Relaxed structures: UCuGe

Films of UCuGe with (11-20) faces were cut to different thicknesses. Each has the bulk's composition, and bare surfaces. The in-plane lattice was held at the bulk's, and all atoms relaxed.

UCuGe (P-6m2), spin-polarized, relaxed in PBEsol:
{"group": "P-6m2", "cell": {"a": 4.086, "c": 3.804}, "sites": [["Cu", "1b", 0, 0, 0.5], ["Ge", "1d", "1/3", "2/3", 0.5], ["U", "1e", "2/3", "1/3", 0]]}

UCuGe (P-6m2), spin-polarized, relaxed in LDA:
{"group": "P-6m2", "cell": {"a": 4.047, "c": 3.756}, "sites": [["Cu", "1b", 0, 0, 0.5], ["Ge", "1d", "1/3", "2/3", 0.5], ["U", "1e", "2/3", "1/3", 0]]}

UCuGe (P-6m2), spin-polarized, relaxed in r2SCAN:
{"group": "P-6m2", "cell": {"a": 4.147, "c": 3.979}, "sites": [["Cu", "1b", 0, 0, 0.5], ["Ge", "1d", "1/3", "2/3", 0.5], ["U", "1e", "2/3", "1/3", 0]]}

The (11-20) surface of UCuGe (P-6m2), 4.1 Å film, spin-polarized, relaxed in PBEsol:
6
Lattice="7.0767 0 0 0 3.8041 0 0 0 15.0425" pbc="T T F"
Ge 5.785 1.902 6.319
Cu 1.248 1.902 6.374
U 3.582 0 6.992
U 0.044 0 8.05
Ge 2.246 1.902 8.724
Cu 4.787 1.902 8.669

The (11-20) surface of UCuGe (P-6m2), 4.1 Å film, spin-polarized, relaxed in LDA:
6
Lattice="7.0092 0 0 0 3.7563 0 0 0 15.0425" pbc="T T F"
Ge 5.734 1.878 6.33
Cu 1.233 1.878 6.401
U 3.547 0 6.975
U 0.042 0 8.067
Cu 4.738 1.878 8.642
Ge 2.229 1.878 8.713

The (11-20) surface of UCuGe (P-6m2), 4.1 Å film, spin-polarized, relaxed in r2SCAN (doubtful):
6
Lattice="7.1836 0 0 0 3.979 0 0 0 15.0425" pbc="T T F"
Ge 5.936 1.99 6.406
Cu 1.177 1.99 6.459
U 3.663 0 6.832
U 0.071 0 8.21
Ge 2.344 1.99 8.636
Cu 4.769 1.99 8.584

The (11-20) surface of UCuGe (P-6m2), 6.1 Å film, spin-polarized, relaxed in PBEsol:
9
Lattice="7.0767 0 0 0 3.8041 0 0 0 17.0851" pbc="T T F"
Ge 5.842 1.902 6.37
Cu 1.14 1.902 6.502
U 3.599 0 6.684
U 7.055 0 8.543
Ge 2.377 1.902 8.543
Cu 4.79 1.902 8.543
U 3.599 0 10.401
Cu 1.14 1.902 10.583
Ge 5.842 1.902 10.715

The (11-20) surface of UCuGe (P-6m2), 6.1 Å film, spin-polarized, relaxed in LDA:
9
Lattice="7.0092 0 0 0 3.7563 0 0 0 17.0851" pbc="T T F"
Ge 5.787 1.878 6.398
Cu 1.128 1.878 6.538
U 3.56 0 6.685
U 6.988 0 8.543
Ge 2.367 1.878 8.543
Cu 4.742 1.878 8.543
U 3.56 0 10.4
Cu 1.128 1.878 10.547
Ge 5.787 1.878 10.687

The (11-20) surface of UCuGe (P-6m2), 6.1 Å film, spin-polarized, relaxed in r2SCAN:
9
Lattice="7.1836 0 0 0 3.979 0 0 0 17.0851" pbc="T T F"
Ge 5.922 1.99 6.333
Cu 1.102 1.99 6.539
U 3.664 0 6.616
U 7.171 0 8.543
Ge 2.465 1.99 8.543
Cu 4.907 1.99 8.543
U 3.664 0 10.469
Cu 1.102 1.99 10.546
Ge 5.922 1.99 10.752

The (11-20) surface of UCuGe (P-6m2), 8.2 Å film, spin-polarized, relaxed in PBEsol:
12
Lattice="7.0767 0 0 0 3.8041 0 0 0 19.1276" pbc="T T F"
Ge 5.815 1.902 6.37
Cu 1.137 1.902 6.501
U 3.57 0 6.679
U 0.018 0 8.458
Cu 4.754 1.902 8.541
Ge 2.398 1.902 8.587
Ge 5.936 1.902 10.54
Cu 1.216 1.902 10.587
U 3.556 0 10.669
U 0.032 0 12.449
Cu 4.675 1.902 12.626
Ge 2.276 1.902 12.757

The (11-20) surface of UCuGe (P-6m2), 8.2 Å film, spin-polarized, relaxed in LDA:
12
Lattice="7.0092 0 0 0 3.7563 0 0 0 19.1276" pbc="T T F"
Ge 5.759 1.878 6.381
Cu 1.142 1.878 6.538
U 3.53 0 6.706
U 0.016 0 8.446
Cu 4.703 1.878 8.533
Ge 2.374 1.878 8.622
Ge 5.879 1.878 10.506
Cu 1.198 1.878 10.594
U 3.52 0 10.682
U 0.025 0 12.422
Cu 4.646 1.878 12.589
Ge 2.254 1.878 12.746

The (11-20) surface of UCuGe (P-6m2), 10.2 Å film, spin-polarized, relaxed in PBEsol:
15
Lattice="7.0767 0 0 0 3.8041 0 0 0 21.1702" pbc="T T F"
Ge 5.81 1.902 6.364
Cu 1.136 1.902 6.493
U 3.573 0 6.699
U 7.069 0 8.445
Ge 2.375 1.902 8.585
Cu 4.761 1.902 8.551
U 3.585 0 10.585
Cu 1.178 1.902 10.585
Ge 5.941 1.902 10.585
Ge 2.375 1.902 12.585
Cu 4.761 1.902 12.619
U 7.069 0 12.726
U 3.573 0 14.472
Cu 1.136 1.902 14.677
Ge 5.81 1.902 14.806

The (11-20) surface of UCuGe (P-6m2), 10.2 Å film, spin-polarized, relaxed in LDA:
15
Lattice="7.0092 0 0 0 3.7563 0 0 0 21.1702" pbc="T T F"
Ge 5.759 1.878 6.407
Cu 1.136 1.878 6.543
U 3.536 0 6.72
U 7.002 0 8.464
Ge 2.354 1.878 8.609
Cu 4.712 1.878 8.568
U 3.541 0 10.585
Cu 1.161 1.878 10.585
Ge 5.879 1.878 10.585
Ge 2.354 1.878 12.561
Cu 4.712 1.878 12.602
U 7.002 0 12.706
U 3.536 0 14.45
Cu 1.136 1.878 14.627
Ge 5.759 1.878 14.763
